Relaxed structures: LiNbO2

In LiNbO2, one Li atom in 8 was replaced by Ta or W. All runs used one cell of 32 atoms, in which the atoms and the lattice relaxed.

LiNbO2 (P63/mmc), relaxed in r2SCAN+D3(BJ)-ATM:
{"group": "P6_3/mmc", "cell": {"a": 2.896, "c": 10.38}, "sites": [["Li", "2a", 0, 0, 0], ["Nb", "2c", "1/3", "2/3", 0.25], ["O", "4f", "1/3", "2/3", 0.6226]]}

Ta substituting for Li in LiNbO2 (P63/mmc), 1 in 8, relaxed in r2SCAN:
{"group": "P3m1", "cell": {"a": 5.866, "c": 10.423}, "sites": [["Li", "1c", "2/3", "1/3", 0.5044], ["Li", "3d", 0.1676, 0.3353, 0.9957], ["Li", "3d", 0.1712, 0.3423, 0.5078], ["Nb", "1a", 0, 0, 0.7475], ["Nb", "1b", "1/3", "2/3", 0.246], ["Nb", "3d", 0.3316, 0.1658, 0.2491], ["Nb", "3d", 0.5048, 0.0097, 0.7533], ["O", "1a", 0, 0, 0.1239], ["O", "1a", 0, 0, 0.3746], ["O", "1b", "1/3", "2/3", 0.619], ["O", "1b", "1/3", "2/3", 0.8803], ["O", "3d", 0.0005, 0.5003, 0.1167], ["O", "3d", 0.0012, 0.5006, 0.3724], ["O", "3d", 0.3033, 0.1517, 0.8851], ["O", "3d", 0.333, 0.1665, 0.6206], ["Ta", "1c", "2/3", "1/3", 0.979]]}

Ta substituting for Li in LiNbO2 (P63/mmc), 1 in 8, relaxed in PBEsol:
{"group": "P3m1", "cell": {"a": 5.845, "c": 10.321}, "sites": [["Li", "1c", "2/3", "1/3", 0.5017], ["Li", "3d", 0.1674, 0.3348, 0.9975], ["Li", "3d", 0.1691, 0.3381, 0.5037], ["Nb", "1a", 0, 0, 0.7491], ["Nb", "1b", "1/3", "2/3", 0.2469], ["Nb", "3d", 0.3341, 0.167, 0.2466], ["Nb", "3d", 0.5032, 0.0064, 0.7541], ["O", "1a", 0, 0, 0.1212], ["O", "1a", 0, 0, 0.3748], ["O", "1b", "1/3", "2/3", 0.6212], ["O", "1b", "1/3", "2/3", 0.8797], ["O", "3d", 0.0127, 0.5064, 0.1159], ["O", "3d", 0.3074, 0.1537, 0.8837], ["O", "3d", 0.334, 0.167, 0.6227], ["O", "3d", 0.5001, 0.0003, 0.3734], ["Ta", "1c", "2/3", "1/3", 0.99]]}

Ta substituting for Li in LiNbO2 (P63/mmc), 1 in 8, relaxed in r2SCAN+D3(BJ)-ATM:
{"group": "P3m1", "cell": {"a": 5.851, "c": 10.373}, "sites": [["Li", "1c", "2/3", "1/3", 0.5039], ["Li", "3d", 0.1676, 0.3353, 0.996], ["Li", "3d", 0.1709, 0.3417, 0.507], ["Nb", "1a", 0, 0, 0.7471], ["Nb", "1b", "1/3", "2/3", 0.2465], ["Nb", "3d", 0.3318, 0.1659, 0.2493], ["Nb", "3d", 0.5046, 0.0093, 0.753], ["O", "1a", 0, 0, 0.1233], ["O", "1a", 0, 0, 0.3757], ["O", "1b", "1/3", "2/3", 0.6187], ["O", "1b", "1/3", "2/3", 0.8806], ["O", "3d", 0.0011, 0.5006, 0.3735], ["O", "3d", 0.002, 0.501, 0.1165], ["O", "3d", 0.3035, 0.1518, 0.8853], ["O", "3d", 0.3331, 0.1666, 0.6199], ["Ta", "1c", "2/3", "1/3", 0.9802]]}

W substituting for Li in LiNbO2 (P63/mmc), 1 in 8, spin-polarized, relaxed in r2SCAN (doubtful):
{"group": "P-3m1", "cell": {"a": 5.858, "c": 10.396}, "sites": [["Li", "1b", 0, 0, 0.5], ["Li", "3e", 0, 0.5, 0], ["Li", "3f", 0, 0.5, 0.5], ["Nb", "2d", "1/3", "2/3", 0.749], ["Nb", "6i", 0.1657, 0.3314, 0.2475], ["O", "2d", "1/3", "2/3", 0.1215], ["O", "2d", "1/3", "2/3", 0.3768], ["O", "6i", 0.1661, 0.3323, 0.6237], ["O", "6i", 0.176, 0.3519, 0.8814], ["W", "1a", 0, 0, 0]]}

W substituting for Li in LiNbO2 (P63/mmc), 1 in 8, spin-polarized, relaxed in PBEsol:
{"group": "P-3m1", "cell": {"a": 5.843, "c": 10.286}, "sites": [["Li", "1b", 0, 0, 0.5], ["Li", "3e", 0, 0.5, 0], ["Li", "3f", 0, 0.5, 0.5], ["Nb", "2d", "1/3", "2/3", 0.75], ["Nb", "6i", 0.1653, 0.3306, 0.2456], ["O", "2d", "1/3", "2/3", 0.1205], ["O", "2d", "1/3", "2/3", 0.3761], ["O", "6i", 0.1658, 0.3316, 0.6248], ["O", "6i", 0.177, 0.3539, 0.8827], ["W", "1a", 0, 0, 0]]}

W substituting for Li in LiNbO2 (P63/mmc), 1 in 8, spin-polarized, relaxed in r2SCAN+D3(BJ)-ATM:
{"group": "P-3m1", "cell": {"a": 5.846, "c": 10.337}, "sites": [["Li", "1b", 0, 0, 0.5], ["Li", "3e", 0, 0.5, 0], ["Li", "3f", 0, 0.5, 0.5], ["Nb", "2d", "1/3", "2/3", 0.7488], ["Nb", "6i", 0.1657, 0.3313, 0.2475], ["O", "2d", "1/3", "2/3", 0.121], ["O", "2d", "1/3", "2/3", 0.3775], ["O", "6i", 0.1661, 0.3322, 0.623], ["O", "6i", 0.1764, 0.3528, 0.882], ["W", "1a", 0, 0, 0]]}
